Relaxed structures: PdNi3GeSi3

In PdNi3GeSi3, one Pd atom in 4 was replaced by Zn or Au. All runs used one cell of 32 atoms, in which the atoms and the lattice relaxed.

Zn substituting for Pd in PdNi3GeSi3 (R3), 1 in 4, relaxed in r2SCAN:
{"group": "R3", "cell": {"a": 12.849, "c": 8.336}, "sites": [["Ge", "3a", 0, 0, 0.8404], ["Ge", "9b", 0.166, 0.3339, 0.1704], ["Ni", "9b", 0.0495, 0.2046, 0.951], ["Ni", "9b", 0.0509, 0.7028, 0.9446], ["Ni", "9b", 0.1301, 0.0107, 0.6147], ["Ni", "9b", 0.1636, 0.4591, 0.9377], ["Pd", "9b", 0.1673, 0.8327, 0.4789], ["Si", "9b", 0.0158, 0.3882, 0.3938], ["Si", "9b", 0.016, 0.8872, 0.3982], ["Si", "9b", 0.0399, 0.8175, 0.7263], ["Si", "9b", 0.1797, 0.7179, 0.72], ["Zn", "3a", 0, 0, 0.1525]]}

Zn substituting for Pd in PdNi3GeSi3 (R3), 1 in 4, relaxed in PBEsol:
{"group": "R3", "cell": {"a": 12.831, "c": 8.312}, "sites": [["Ge", "3a", 0, 0, 0.8401], ["Ge", "9b", 0.0002, 0.4994, 0.8381], ["Ni", "9b", 0.0503, 0.2047, 0.9487], ["Ni", "9b", 0.0515, 0.7026, 0.9438], ["Ni", "9b", 0.1311, 0.0127, 0.6122], ["Ni", "9b", 0.161, 0.4575, 0.94], ["Pd", "9b", 0.1674, 0.8322, 0.4827], ["Si", "9b", 0.0158, 0.386, 0.3931], ["Si", "9b", 0.0165, 0.8853, 0.397], ["Si", "9b", 0.0384, 0.8177, 0.7251], ["Si", "9b", 0.1806, 0.717, 0.7206], ["Zn", "3a", 0, 0, 0.1557]]}

Zn substituting for Pd in PdNi3GeSi3 (R3), 1 in 4, relaxed in r2SCAN+rVV10:
{"group": "R3", "cell": {"a": 12.818, "c": 8.304}, "sites": [["Ge", "3a", 0, 0, 0.8403], ["Ge", "9b", 0.1659, 0.3336, 0.1705], ["Ni", "9b", 0.0496, 0.204, 0.9505], ["Ni", "9b", 0.0509, 0.7026, 0.9443], ["Ni", "9b", 0.1307, 0.0115, 0.6146], ["Ni", "9b", 0.1625, 0.4584, 0.9389], ["Pd", "9b", 0.1672, 0.3346, 0.4793], ["Si", "9b", 0.0155, 0.3876, 0.3936], ["Si", "9b", 0.0159, 0.8869, 0.398], ["Si", "9b", 0.0395, 0.8176, 0.7257], ["Si", "9b", 0.1799, 0.7178, 0.7202], ["Zn", "3a", 0, 0, 0.1527]]}

Au substituting for Pd in PdNi3GeSi3 (R3), 1 in 4, relaxed in r2SCAN:
{"group": "R3", "cell": {"a": 12.935, "c": 8.292}, "sites": [["Au", "3a", 0, 0, 0.152], ["Ge", "3a", 0, 0, 0.8302], ["Ge", "9b", 0.0037, 0.5013, 0.8368], ["Ni", "9b", 0.0491, 0.2038, 0.9408], ["Ni", "9b", 0.0495, 0.7037, 0.9452], ["Ni", "9b", 0.1322, 0.0113, 0.6104], ["Ni", "9b", 0.1561, 0.4515, 0.9499], ["Pd", "9b", 0.1675, 0.3357, 0.4784], ["Si", "9b", 0.0131, 0.3854, 0.393], ["Si", "9b", 0.0144, 0.882, 0.4016], ["Si", "9b", 0.0382, 0.8179, 0.7245], ["Si", "9b", 0.1803, 0.7234, 0.7252]]}

Au substituting for Pd in PdNi3GeSi3 (R3), 1 in 4, relaxed in PBEsol:
{"group": "R3", "cell": {"a": 12.924, "c": 8.26}, "sites": [["Au", "3a", 0, 0, 0.1564], ["Ge", "3a", 0, 0, 0.831], ["Ge", "9b", 0.0038, 0.5013, 0.8373], ["Ni", "9b", 0.05, 0.2028, 0.9404], ["Ni", "9b", 0.0502, 0.7027, 0.9443], ["Ni", "9b", 0.1333, 0.0126, 0.61], ["Ni", "9b", 0.1543, 0.4501, 0.9487], ["Pd", "9b", 0.1674, 0.3356, 0.4818], ["Si", "9b", 0.0135, 0.3841, 0.3922], ["Si", "9b", 0.0144, 0.8808, 0.4012], ["Si", "9b", 0.0365, 0.8174, 0.7242], ["Si", "9b", 0.1805, 0.7212, 0.7239]]}

Au substituting for Pd in PdNi3GeSi3 (R3), 1 in 4, relaxed in r2SCAN+rVV10:
{"group": "R3", "cell": {"a": 12.905, "c": 8.258}, "sites": [["Au", "3a", 0, 0, 0.1517], ["Ge", "3a", 0, 0, 0.8302], ["Ge", "9b", 0.0034, 0.5012, 0.8368], ["Ni", "9b", 0.0492, 0.2031, 0.9416], ["Ni", "9b", 0.0496, 0.7032, 0.9452], ["Ni", "9b", 0.1326, 0.0119, 0.6104], ["Ni", "9b", 0.1555, 0.4514, 0.9493], ["Pd", "9b", 0.1674, 0.3356, 0.479], ["Si", "9b", 0.0132, 0.3852, 0.3929], ["Si", "9b", 0.0144, 0.8819, 0.4011], ["Si", "9b", 0.038, 0.8181, 0.7246], ["Si", "9b", 0.18, 0.7228, 0.725]]}
